Relaxed structures: Na4TlCl4Br

One point defect at a time was put into Na4TlCl4Br: Br-on-Cl antisite (next to 3 Na and 3 Tl); Tl-on-Cl antisite (next to 3 Na and 3 Tl); Cl vacancy (next to 6 Na). The perfect cell has 30 atoms. Its lattice was held, and the atoms relaxed.

A neutral Br-on-Cl antisite (next to 3 Na and 3 Tl) in Na4TlCl4Br (R-3m), 30-atom cell, relaxed in PBEsol (VASP):
30
Lattice="0 7.0512 0 6.1065 -3.5256 0 -2.0355 -1.1752 -17.0664" pbc="T T T"
Br 2.036 -1.175 -17.057
Br 0 2.351 -17.057
Br 4.071 2.35 -17.055
Na 0.001 0.001 -15.312
Na 4.071 0 -15.312
Na 2.035 3.525 -15.312
Cl 4.071 -2.345 -13.749
Cl 2.031 1.172 -13.749
Cl 0.005 4.698 -13.749
Na 2.036 -1.176 -12.171
Na 4.07 2.35 -12.192
Na 0 2.352 -12.171
Cl -0.033 -0.019 -10.641
Cl 4.071 0.038 -10.641
Cl 2.068 3.507 -10.641
Tl 4.071 -2.278 -8.575
Tl 1.972 1.138 -8.574
Tl 0.063 4.665 -8.575
Br 4.071 2.35 -6.517
Cl 2.036 -1.175 -6.438
Cl 0 2.35 -6.438
Na 4.071 -0.068 -4.863
Na 0.059 0.034 -4.864
Na 1.977 3.56 -4.863
Cl 4.071 -2.363 -3.298
Cl 2.046 1.181 -3.299
Cl -0.011 4.707 -3.298
Na 2.036 -1.175 -1.725
Na 0 2.35 -1.725
Na 4.071 2.35 -1.731

A neutral Tl-on-Cl antisite (next to 3 Na and 3 Tl) in Na4TlCl4Br (R-3m), 30-atom cell, relaxed in PBEsol (VASP):
30
Lattice="0 7.0512 0 6.1065 -3.5256 0 -2.0355 -1.1752 -17.0664" pbc="T T T"
Br -2.026 -1.17 -17.002
Br 2.028 -1.204 -17.017
Br -0.029 2.358 -17.017
Na -0.009 -0.005 -15.298
Na 4.052 -0.011 -15.292
Na 2.017 3.515 -15.292
Cl 4.055 -2.34 -13.859
Cl 1.992 1.15 -13.864
Cl 0.001 4.681 -13.859
Na 4.05 2.339 -12.428
Na 2.01 -1.196 -12.246
Na -0.031 2.339 -12.246
Cl -0.13 -0.075 -10.886
Cl 4.033 0.107 -10.918
Cl 2.109 3.439 -10.918
Tl 4.115 -1.466 -8.473
Tl 1.366 0.788 -8.497
Tl 4.148 2.395 -8.541
Tl 0.788 4.297 -8.473
Cl 2.05 -1.16 -5.931
Cl 0.02 2.355 -5.931
Na 4.084 -0.154 -4.528
Na 0.144 0.083 -4.534
Na 1.909 3.614 -4.528
Cl 4.078 -2.466 -3.115
Cl 2.138 1.235 -3.112
Cl -0.097 4.764 -3.115
Na 2.03 -1.175 -1.586
Na -0.003 2.346 -1.586
Na 4.068 2.349 -1.507

A neutral Cl vacancy (next to 6 Na) in Na4TlCl4Br (R-3m), 30-atom cell, spin-polarized, relaxed in PBEsol (VASP):
29
Lattice="0 7.0512 0 6.1065 -3.5256 0 -2.0355 -1.1752 -17.0664" pbc="T T T"
Br 4.069 -4.598 -17.035
Br 2.124 -1.228 -17.035
Br -0.09 2.299 -17.035
Na 0.163 -0.093 -15.427
Na 4.072 0.187 -15.427
Na 1.873 3.432 -15.426
Cl 2.039 1.176 -13.836
Cl 0.002 4.704 -13.836
Na 1.886 -1.072 -12.051
Na 4.086 2.169 -12.051
Na 0.171 2.449 -12.044
Cl 4.082 -0.149 -10.856
Cl -0.124 0.084 -10.856
Cl 2.191 3.615 -10.873
Tl 4.076 -2.348 -8.496
Tl 2.026 1.192 -8.465
Tl 0.01 4.685 -8.465
Cl 2.004 -1.169 -6.31
Cl 4.061 2.32 -6.31
Cl 0.007 2.355 -6.278
Na -0.018 -0.008 -4.89
Na 4.055 -0.011 -4.89
Na 2.041 3.529 -4.891
Cl 4.049 -2.363 -3.23
Cl 2.047 1.162 -3.226
Cl -0.005 4.717 -3.226
Na -0.002 2.349 -1.85
Na 2.03 -1.176 -1.771
Na 4.067 2.346 -1.771
